Crystal record: La4Au3Li (Pmm2)

This crystal was modelled from La4Au3Zn (Pmm2) by replacing Zn by Li.

How was it computed?
The DFT code relaxed the cell in PBEsol, with the DFT code's soft PAW datasets, plane waves to 420 eV, Gaussian smearing of 0.1 eV. A copy was also relaxed with the hybrid HSE06, the machine-learned potential SevenNet-0 and r2SCAN.

Computing times, on virtual CPUs of a shared Intel Xeon server
Method | k-points | One run
PBEsol | 10×9×4 | 2.2 min on 2 CPUs
r2SCAN | 10×9×4 | 1.8 min on 2 CPUs
HSE06 | 8×7×3 | 3.3 min on 8 CPUs
SevenNet-0 | n/a | under 1 s on 1 CPU
One run is the wall time to compute the 8-atom cell from scratch, at fixed geometry with those k-points, plus any analysis of its bands, orbitals and charges, which differs between methods.

PBEsol: This metal's shear constants change too much with the k-mesh or smearing to give. HSE06 tends to make a metal's bands too wide and its moments too large, so a GGA is often nearer to measurement. The density of states is a broadened average over interpolated bands, and can be 20% or more from the value at the Fermi level itself.

Where are the atoms?
The crystal is orthorhombic (Pmm2). Its primitive cell in fractional coordinates:
a, b, c = 3.946, 4.772, 11.358 Å; α, β, γ = 90°, 90°, 90°
Li 0.5 0.5 0.0707
La 0 0 0.9974
La 0 0.5 0.2834
La 0.5 0 0.499
La 0.5 0.5 0.772
Au 0 0 0.7181
Au 0 0.5 0.5528
Au 0.5 0 0.208

What does the calculation predict?
Formation energy (eV/atom): PBEsol gives −0.549, HSE06 gives −0.606, SevenNet-0 gives −0.601, r2SCAN gives −0.642
Volume per atom (Å³): PBEsol gives 26.74, HSE06 gives 28.32, SevenNet-0 gives 28.38, r2SCAN gives 28.05
Bulk modulus (GPa): SevenNet-0 gives 52
Density of states at E_F (states/eV per atom): PBEsol gives 0.98, HSE06 gives 0.65, r2SCAN gives 0.84
Highest phonon at Γ (cm⁻¹): PBEsol gives 345, SevenNet-0 gives 296, r2SCAN gives 333

It has no band gap in PBEsol, and the states at the Fermi level are mainly La d. It has none in HSE06 either.

What is known of its stability?
At 0 K, SevenNet-0 finds it unstable, with imaginary vibration in a supercell of 64 atoms (down to 40i cm⁻¹).